Crystal record: BaCu4As2 (Cmmm)

This crystal was modelled from BaCu4P2 (Cmmm) by replacing P by As.

r2SCAN: meta-GGA DFT, gave the structure
HSE06: hybrid DFT, relaxed for itself
PBEsol: plane-wave DFT, relaxed for itself
MACE-MPA-0: machine-learned potential, relaxed for itself

Computing times, on virtual CPUs of a shared AMD EPYC server
Method | k-points | One run
r2SCAN | 9×9×9 | 2.1 min on 1 CPU
PBEsol | 9×9×9 | 75 s on 1 CPU
r2SCAN+SOC | 9×9×9 | 3.3 min on 4 CPUs
HSE06 | 7×7×7 | 61 s on 8 CPUs
MACE-MPA-0 | n/a | under 1 s on 1 CPU
One run is the wall time to compute the 7-atom cell from scratch, at fixed geometry with those k-points, plus any analysis of its bands, orbitals and charges, which differs between methods.

HSE06 tends to make a metal's bands too wide and its moments too large, so a GGA is often nearer to measurement. The density of states is a broadened average over interpolated bands, and can be 20% or more from the value at the Fermi level itself.

The crystal is orthorhombic (Cmmm). Its primitive cell in fractional coordinates:
a, b, c = 7.935, 7.935, 4.124 Å; α, β, γ = 90°, 90°, 150.16°
As 0.6196 0.3804 0.5
As 0.3804 0.6196 0.5
Cu 0.6985 0.3015 0
Cu 0.3015 0.6985 0
Cu 0.7967 0.2033 0.5
Cu 0.2033 0.7967 0.5
Ba 0 0 0

Property | r2SCAN | HSE06 | PBEsol | MACE-MPA-0
Formation energy (eV/atom) | −0.432 | −0.452 | −0.365 | −0.355
Volume per atom (Å³) | 18.46 | 18.88 | 17.73 | 19.28
Bulk modulus (GPa) | n/a | n/a | 72 | 51
Density of states at E_F (states/eV per atom) | 0.38 | 0.28 | 0.38 | n/a
Shear modulus (GPa) | n/a | n/a | 30 | 22
Debye temperature from elasticity (K) | n/a | n/a | 259 | 224
Highest phonon at Γ (cm⁻¹) | 248 | 246 | 255 | 212

It has no band gap in r2SCAN, and the states at the Fermi level are mainly As p and Cu d. It has none in HSE06 either.

At 0 K, r2SCAN finds no imaginary vibration at the zone centre, though HSE06 finds it unstable, with imaginary vibration at the zone centre (down to 32i cm⁻¹).